Relaxed structures: YNbNi2Sn2

One point defect at a time was put into YNbNi2Sn2: Nb vacancy; Sn interstitial. The perfect cell has 24 atoms. Its lattice was held, and the atoms relaxed.

A neutral Nb vacancy in YNbNi2Sn2 (R3m), 24-atom cell, relaxed in r2SCAN (VASP):
{"group": "R3m", "cell": {"a": 8.643, "c": 21.667}, "sites": [["Nb", "9b", 0.171, 0.342, 0.3373], ["Ni", "3a", 0, 0, 0.0389], ["Ni", "3a", 0, 0, 0.6342], ["Ni", "9b", 0.1674, 0.3349, 0.4536], ["Ni", "9b", 0.1708, 0.3416, 0.9663], ["Sn", "3a", 0, 0, 0.2638], ["Sn", "3a", 0, 0, 0.7524], ["Sn", "9b", 0.1696, 0.3392, 0.0794], ["Sn", "9b", 0.1746, 0.3492, 0.5946], ["Y", "3a", 0, 0, 0.507], ["Y", "9b", 0.1741, 0.3482, 0.8361]]}

A neutral Nb vacancy in YNbNi2Sn2 (R3m), 24-atom cell, relaxed in PBEsol (VASP):
{"group": "R3m", "cell": {"a": 8.578, "c": 21.444}, "sites": [["Nb", "9b", 0.1708, 0.3417, 0.3376], ["Ni", "3a", 0, 0, 0.0309], ["Ni", "3a", 0, 0, 0.6342], ["Ni", "9b", 0.1676, 0.3352, 0.4551], ["Ni", "9b", 0.1701, 0.3403, 0.9661], ["Sn", "3a", 0, 0, 0.264], ["Sn", "3a", 0, 0, 0.7531], ["Sn", "9b", 0.1683, 0.3366, 0.0798], ["Sn", "9b", 0.1746, 0.3492, 0.5944], ["Y", "3a", 0, 0, 0.507], ["Y", "9b", 0.1749, 0.3497, 0.8366]]}

A neutral Sn interstitial in YNbNi2Sn2 (R3m), 24-atom cell, relaxed in r2SCAN (VASP):
25
Lattice="-8.6428 0 0 4.3214 7.4849 0 -4.3214 2.495 -7.2222" pbc="T T T"
Y -6.477 6.24 -7.176
Y -2.306 6.218 -7.216
Y -4.411 9.863 -7.216
Ni -8.728 4.941 -6.201
Ni -2.196 8.712 -6.201
Ni -4.396 4.903 -6.066
Ni -6.594 8.711 -6.066
Sn -6.641 3.782 -5.38
Sn -8.688 7.327 -5.38
Sn -2.17 3.737 -5.327
Sn -4.403 7.438 -5.346
Nb -4.508 2.387 -4.358
Nb -4.452 5.009 -3.592
Nb -0.062 4.954 -3.602
Nb -6.531 8.61 -3.592
Sn -2.399 8.595 -3.51
Ni -2.269 3.68 -2.804
Ni -6.575 3.786 -2.785
Ni -4.437 7.418 -2.778
Ni -0.009 7.382 -2.785
Sn -0.147 2.518 -1.886
Sn -2.214 6.098 -1.886
Sn 2.074 6.187 -1.837
Sn -4.321 2.495 -1.665
Y -4.369 7.457 -0.11

A neutral Sn interstitial in YNbNi2Sn2 (R3m), 24-atom cell, relaxed in PBEsol (VASP):
25
Lattice="-8.5779 0 0 4.2889 7.4287 0 -4.2889 2.4762 -7.1479" pbc="T T T"
Y -6.436 6.189 -7.105
Y -2.286 6.174 -7.142
Y -4.374 9.79 -7.142
Ni -8.664 4.903 -6.149
Ni -2.18 8.646 -6.142
Ni -4.362 4.863 -6.028
Ni -6.547 8.648 -6.028
Sn -2.149 3.712 -5.281
Sn -6.594 3.756 -5.327
Sn -8.622 7.269 -5.327
Sn -4.379 7.377 -5.297
Nb -4.471 2.371 -4.322
Nb -0.064 4.916 -3.556
Nb -4.409 4.974 -3.548
Sn -2.379 8.531 -3.469
Nb -6.475 8.552 -3.548
Ni -2.257 3.649 -2.773
Ni -6.517 3.747 -2.75
Ni -0.013 7.34 -2.75
Ni -4.405 7.362 -2.741
Sn -0.146 2.503 -1.848
Sn -2.194 6.05 -1.848
Sn 2.056 6.139 -1.815
Sn -4.295 2.473 -1.64
Y -4.339 7.4 -0.11
